Relaxed structures: GaP

Films of GaP with (11-20) faces were cut to different thicknesses. Each has the bulk's composition, and bare surfaces. The in-plane lattice was held at the bulk's, and all atoms relaxed.

The (11-20) surface of GaP (P63mc), 3.8 Å film, relaxed in PBEsol (Quantum ESPRESSO):
8
Lattice="6.3154 0 0 0 6.6361 0 0 0 14.916" pbc="T T F"
P 2.248 1.037 6.315
P 5.405 5.599 6.315
Ga 0.114 0.846 7.151
Ga 3.272 5.79 7.151
Ga 3.272 2.472 7.765
Ga 0.114 4.164 7.765
P 5.405 2.281 8.601
P 2.248 4.355 8.601

The (11-20) surface of GaP (P63mc), 5.7 Å film, relaxed in PBEsol (Quantum ESPRESSO):
12
Lattice="6.3154 0 0 0 6.6361 0 0 0 16.8321" pbc="T T F"
P 2.331 1.241 6.309
P 5.489 5.395 6.309
Ga 0.144 0.776 6.851
Ga 3.302 5.86 6.851
Ga 3.024 2.134 8.416
P 5.427 2.221 8.416
P 2.269 4.415 8.416
Ga 6.182 4.503 8.416
Ga 0.144 0.776 9.982
Ga 3.302 5.86 9.982
P 2.331 1.241 10.523
P 5.489 5.395 10.523

The (11-20) surface of GaP (P63mc), 7.7 Å film, relaxed in PBEsol (Quantum ESPRESSO):
16
Lattice="6.3154 0 0 0 6.6361 0 0 0 18.7481" pbc="T T F"
P 2.339 1.202 6.312
P 5.497 5.434 6.312
Ga 0.175 0.77 6.947
Ga 3.333 5.866 6.947
Ga 3.074 2.177 8.325
Ga 6.231 4.459 8.325
P 5.451 2.223 8.434
P 2.293 4.413 8.434
P 2.293 1.095 10.314
P 5.451 5.541 10.314
Ga 6.231 1.141 10.423
Ga 3.074 5.495 10.423
Ga 3.333 2.548 11.801
Ga 0.175 4.088 11.801
P 5.497 2.116 12.436
P 2.339 4.52 12.436

The (11-20) surface of GaP (P63mc), 9.6 Å film, relaxed in PBEsol (Quantum ESPRESSO):
20
Lattice="6.3154 0 0 0 6.6361 0 0 0 20.6642" pbc="T T F"
P 2.358 1.212 6.322
P 5.516 5.424 6.322
Ga 0.194 0.764 6.931
Ga 3.351 5.872 6.931
Ga 3.084 2.171 8.353
P 5.459 2.233 8.403
P 2.301 4.403 8.403
Ga 6.242 4.465 8.353
P 2.312 1.117 10.332
Ga 6.254 1.114 10.332
Ga 3.097 5.522 10.332
P 5.47 5.519 10.332
Ga 3.084 2.171 12.312
P 5.459 2.233 12.261
P 2.301 4.403 12.261
Ga 6.242 4.465 12.312
Ga 0.194 0.764 13.733
Ga 3.351 5.872 13.733
P 2.358 1.212 14.342
P 5.516 5.424 14.342
